Relaxed structures: ZnS

Biaxial strain was applied to ZnS in the (001) plane. Positive strain is tensile. The atoms and the rest of the lattice relaxed, so that the only stress is the imposed one.

ZnS (F-43m), -1.2% biaxial strain in the (001) plane, relaxed in PBEsol (Quantum ESPRESSO) (doubtful):
{"group": "I-4m2", "cell": {"a": 3.738, "c": 5.429}, "sites": [["S", "2d", 0, 0.5, 0.75], ["Zn", "2a", 0, 0, 0]]}

ZnS (F-43m), -1.2% biaxial strain in the (001) plane, relaxed in r2SCAN (VASP):
{"group": "I-4m2", "cell": {"a": 3.765, "c": 5.468}, "sites": [["S", "2d", 0, 0.5, 0.75], ["Zn", "2a", 0, 0, 0]]}

ZnS (F-43m), -1.2% biaxial strain in the (001) plane, relaxed in LDA (CP2K):
{"group": "I-4m2", "cell": {"a": 3.709, "c": 5.386}, "sites": [["S", "2d", 0, 0.5, 0.75], ["Zn", "2a", 0, 0, 0]]}

ZnS (F-43m), +1.2% biaxial strain in the (001) plane, relaxed in PBEsol (Quantum ESPRESSO) (doubtful):
{"group": "I-4m2", "cell": {"a": 3.829, "c": 5.271}, "sites": [["S", "2d", 0, 0.5, 0.75], ["Zn", "2a", 0, 0, 0]]}

ZnS (F-43m), +1.2% biaxial strain in the (001) plane, relaxed in r2SCAN (VASP):
{"group": "I-4m2", "cell": {"a": 3.857, "c": 5.31}, "sites": [["S", "2c", 0, 0.5, 0.25], ["Zn", "2a", 0, 0, 0]]}

ZnS (F-43m), +1.2% biaxial strain in the (001) plane, relaxed in LDA (CP2K):
{"group": "I-4m2", "cell": {"a": 3.799, "c": 5.23}, "sites": [["S", "2d", 0, 0.5, 0.75], ["Zn", "2a", 0, 0, 0]]}

ZnS (F-43m), +2.4% biaxial strain in the (001) plane, relaxed in PBEsol (Quantum ESPRESSO) (doubtful):
{"group": "I-4m2", "cell": {"a": 3.874, "c": 5.19}, "sites": [["S", "2d", 0, 0.5, 0.75], ["Zn", "2a", 0, 0, 0]]}

ZnS (F-43m), +2.4% biaxial strain in the (001) plane, relaxed in r2SCAN (VASP):
{"group": "I-4m2", "cell": {"a": 3.903, "c": 5.233}, "sites": [["S", "2c", 0, 0.5, 0.25], ["Zn", "2a", 0, 0, 0]]}

ZnS (F-43m), +2.4% biaxial strain in the (001) plane, relaxed in LDA (CP2K):
{"group": "I-4m2", "cell": {"a": 3.844, "c": 5.151}, "sites": [["S", "2d", 0, 0.5, 0.75], ["Zn", "2a", 0, 0, 0]]}

ZnS (F-43m), +2.4% biaxial strain in the (001) plane, other dimensions held, relaxed in PBEsol (Quantum ESPRESSO) (doubtful):
{"group": "I-4m2", "cell": {"a": 3.874, "c": 5.351}, "sites": [["S", "2d", 0, 0.5, 0.75], ["Zn", "2a", 0, 0, 0]]}

ZnS (F-43m), +2.4% biaxial strain in the (001) plane, other dimensions held, relaxed in r2SCAN (VASP):
{"group": "I-4m2", "cell": {"a": 3.903, "c": 5.39}, "sites": [["S", "2c", 0, 0.5, 0.25], ["Zn", "2a", 0, 0, 0]]}

ZnS (F-43m), +2.4% biaxial strain in the (001) plane, other dimensions held, relaxed in LDA (CP2K):
{"group": "I-4m2", "cell": {"a": 3.844, "c": 5.309}, "sites": [["S", "2d", 0, 0.5, 0.75], ["Zn", "2a", 0, 0, 0]]}
